Relaxed structures: CrPb2O5

One point defect at a time was put into CrPb2O5: O vacancy (site 3 of 4); Cr-on-Pb antisite (5-fold site); H interstitial. The perfect cell has 32 atoms. Its lattice was held, and the atoms relaxed.

A neutral O vacancy (site 3 of 4) in CrPb2O5 (C2/m), 32-atom cell, spin-polarized, relaxed in r2SCAN:
31
Lattice="6.9968 -2.8527 -0.0323 4.0481 2.8527 6.4917 -2.9487 -5.7053 6.524" pbc="T T T"
O 5.536 -2.817 0.542
Cr 1.942 -0.06 1.128
O 1.222 -1.381 1.806
Pb 3.919 -2.834 2.611
O 5.648 -1.462 3.311
O 5.668 -4.318 3.385
Pb 7.317 -2.887 4.104
O 3.004 -1.571 4.523
O 2.887 -4.233 4.63
O 2.923 1.633 4.662
Pb 5.017 -0.052 5.01
Pb 5.126 -5.756 5.066
O 7.612 0.05 5.203
Cr 2.36 -2.88 5.415
O 0.714 -2.69 5.528
O -1.306 -5.695 6.039
O 5.836 -2.619 6.043
O 3.163 -2.827 7.009
Cr 4.921 -2.813 7.407
O 0.618 -5.852 7.919
Pb 3.174 -5.824 8.108
Pb 3.216 0.025 8.16
O 5.401 -7.277 8.364
O 5.17 -4.139 8.367
O 5.043 -1.45 8.435
Pb 0.971 -2.942 9.15
O 2.612 -4.339 9.791
O 2.566 -1.437 9.868
Pb 4.344 -2.913 10.553
O 6.896 -4.286 11.252
Cr 6.29 -5.639 11.954

A neutral O vacancy (site 3 of 4) in CrPb2O5 (C2/m), 32-atom cell, spin-polarized, relaxed in PBEsol (doubtful: it relaxed to a cell whose proportions differ from the given one's by over 8%):
31
Lattice="6.9477 -2.8323 -0.0003 4.0495 2.8323 6.5062 -2.8982 -5.6646 6.5065" pbc="T T T"
O 5.466 -2.845 0.602
Cr 1.951 -0.058 1.122
O 1.261 -1.396 1.812
Pb 3.912 -2.773 2.627
O 5.651 -4.26 3.373
O 5.627 -1.419 3.366
Pb 7.303 -2.83 4.109
O 2.915 -4.175 4.565
O 2.909 -1.521 4.577
O 2.908 1.624 4.671
Pb 5.032 0.017 5.041
Pb 5.085 -5.683 5.069
O 7.538 0.039 5.268
Cr 2.364 -2.862 5.428
O 0.711 -2.853 5.565
O -1.265 -5.67 6.015
O 5.874 -2.744 6.067
O 3.197 -2.865 6.973
Cr 4.927 -2.81 7.42
O 0.678 -5.784 7.894
Pb 3.249 -5.753 8.12
Pb 3.247 0.057 8.147
O 5.393 -7.219 8.389
O 5.176 -4.135 8.427
O 5.062 -1.452 8.438
Pb 0.962 -2.923 9.16
O 2.641 -4.279 9.805
O 2.565 -1.406 9.836
Pb 4.384 -2.832 10.54
O 6.872 -4.225 11.339
Cr 6.271 -5.6 12.006

A neutral Cr-on-Pb antisite (5-fold site) in CrPb2O5 (C2/m), 32-atom cell, spin-polarized, relaxed in r2SCAN:
32
Lattice="6.9968 -2.8527 -0.0323 4.0481 2.8527 6.4917 -2.9487 -5.7053 6.524" pbc="T T T"
Cr 1.835 0.041 1.304
O 1.232 -1.423 1.768
Pb 3.867 -3.086 2.327
O 5.57 -4.309 3.185
O 5.279 -1.381 3.221
Cr 4.085 0.014 3.785
Pb 7.01 -2.657 4.108
O 2.855 -3.995 4.628
O 2.914 -1.309 4.676
O 3.004 1.416 4.659
Pb 5.137 -5.733 4.927
O 0.614 -2.626 5.126
O 7.707 -0.111 5.11
Cr 2.236 -2.673 5.361
Cr 9.313 -0.093 5.353
O 5.474 -2.901 6.037
O -1.077 -5.377 6.183
O 2.529 -2.721 6.984
O 9.598 -0.088 6.98
Cr 5.877 -2.93 7.623
O 7.52 -2.963 7.784
Pb 3.219 -5.806 7.997
Pb 3.373 -0.026 8.007
O 5.24 -4.271 8.352
O 5.31 -1.604 8.412
O 0.483 -5.64 8.513
O 5.034 -7.253 8.57
Pb 0.981 -2.679 8.879
O 2.447 -4.39 9.759
O 2.7 -1.469 9.777
Pb 4.142 -3.09 10.633
O 6.982 -4.447 11.18

A neutral Cr-on-Pb antisite (5-fold site) in CrPb2O5 (C2/m), 32-atom cell, spin-polarized, relaxed in PBEsol (doubtful: it relaxed to a cell whose proportions differ from the given one's by over 8%):
32
Lattice="6.9477 -2.8323 -0.0003 4.0495 2.8323 6.5062 -2.8982 -5.6646 6.5065" pbc="T T T"
Cr 1.845 0.064 1.295
O 1.269 -1.387 1.832
Pb 3.81 -3.102 2.368
O 5.54 -4.284 3.232
O 5.217 -1.366 3.195
Cr 4.05 0.008 3.83
Pb 6.956 -2.624 4.118
O 2.821 -3.97 4.649
O 2.995 1.404 4.64
O 2.969 -1.275 4.736
Pb 5.14 -5.695 4.975
O 7.642 -0.096 5.109
O 0.614 -2.511 5.173
Cr 2.241 -2.632 5.405
Cr 9.251 -0.099 5.396
O 5.509 -2.934 6.032
O -1.031 -5.482 6.152
O 2.544 -2.711 7.039
O 9.509 -0.149 7.033
Cr 5.902 -2.933 7.627
O 7.544 -2.968 7.822
Pb 3.152 -5.696 7.964
Pb 3.395 -0.031 8.027
O 5.243 -4.26 8.377
O 5.344 -1.586 8.388
O 5.014 -7.181 8.47
O 0.511 -5.482 8.452
Pb 1.024 -2.634 8.93
O 2.475 -4.368 9.765
O 2.781 -1.462 9.805
Pb 4.219 -3.137 10.61
O 6.992 -4.39 11.244

A neutral H interstitial in CrPb2O5 (C2/m), 32-atom cell, spin-polarized, relaxed in r2SCAN:
33
Lattice="6.9968 -2.8527 -0.0323 4.0481 2.8527 6.4917 -2.9487 -5.7053 6.524" pbc="T T T"
O 1.235 -1.318 1.791
Pb 3.844 -2.84 2.474
O 5.505 -4.283 3.224
O 5.476 -1.391 3.242
Pb 7.139 -2.798 3.955
O 2.821 -4.179 4.7
O 2.795 1.549 4.733
Pb 4.862 -5.676 4.915
O 2.746 -1.425 4.854
Pb 4.979 0.016 4.989
O 7.493 -0.029 5.181
Cr 9.121 0.002 5.43
O 0.425 -2.929 5.509
Cr 2.257 -2.847 5.494
O -1.366 -5.74 5.949
O 5.62 -2.827 5.921
H 0.181 -3.063 6.438
O 9.443 -0.001 7.052
O 2.476 -2.916 7.185
Cr 5.932 -2.843 7.547
Cr -1.069 -5.71 7.575
O 0.559 -5.688 7.835
O 7.56 -2.832 7.806
Pb 3.066 -5.659 8.029
Pb 3.071 -0.012 8.019
O 5.274 -7.223 8.227
O 5.301 -4.184 8.247
O 5.276 -1.533 8.286
Pb 0.946 -2.853 9.057
O 2.578 -4.288 9.79
O 2.566 -1.398 9.777
Pb 4.229 -2.852 10.503
O 6.796 -4.365 11.233

A neutral H interstitial in CrPb2O5 (C2/m), 32-atom cell, spin-polarized, relaxed in PBEsol (doubtful: it relaxed to a cell whose proportions differ from the given one's by over 8%):
33
Lattice="6.9477 -2.8323 -0.0003 4.0495 2.8323 6.5062 -2.8982 -5.6646 6.5065" pbc="T T T"
O 1.237 -1.324 1.81
Pb 3.813 -2.829 2.499
O 5.49 -4.25 3.255
O 5.447 -1.381 3.253
Pb 7.125 -2.76 3.97
O 2.801 -4.153 4.709
O 2.796 1.531 4.706
O 2.732 -1.415 4.84
Pb 4.85 -5.639 4.943
Pb 4.948 0.019 5.004
O 7.438 -0.039 5.206
Cr 2.238 -2.824 5.509
Cr 9.068 -0.003 5.461
O 0.42 -2.898 5.575
O 5.63 -2.797 5.936
H 0.182 -3.001 6.527
O 9.4 -0.011 7.084
O 2.49 -2.881 7.182
Cr -1.013 -5.681 7.557
Cr 5.94 -2.817 7.564
O 0.615 -5.667 7.823
O 7.567 -2.797 7.835
Pb 3.096 -5.627 8.023
Pb 3.111 -0.007 8.029
O 5.287 -7.159 8.233
O 5.312 -4.166 8.265
O 5.277 -1.508 8.313
Pb 0.96 -2.827 9.086
O 2.607 -4.257 9.783
O 2.605 -1.391 9.788
Pb 4.271 -2.849 10.496
O 6.794 -4.326 11.232
O 2.738 -2.899 12.436
